Relaxed structures: CrNbN2

In CrNbN2, every Nb atom was replaced by Mo or Ta. Each began in the structure of CrNbN2, and the atoms and the lattice relaxed within its symmetry.

CrMoN2 (R-3m), held on the lattice of CrNbN2, spin-polarized, relaxed in PBEsol (VASP):
{"group": "R-3m", "cell": {"a": 3.038, "c": 14.153}, "sites": [["Cr", "3a", 0, 0, 0], ["Mo", "3b", 0, 0, 0.5], ["N", "6c", 0, 0, 0.2569]]}
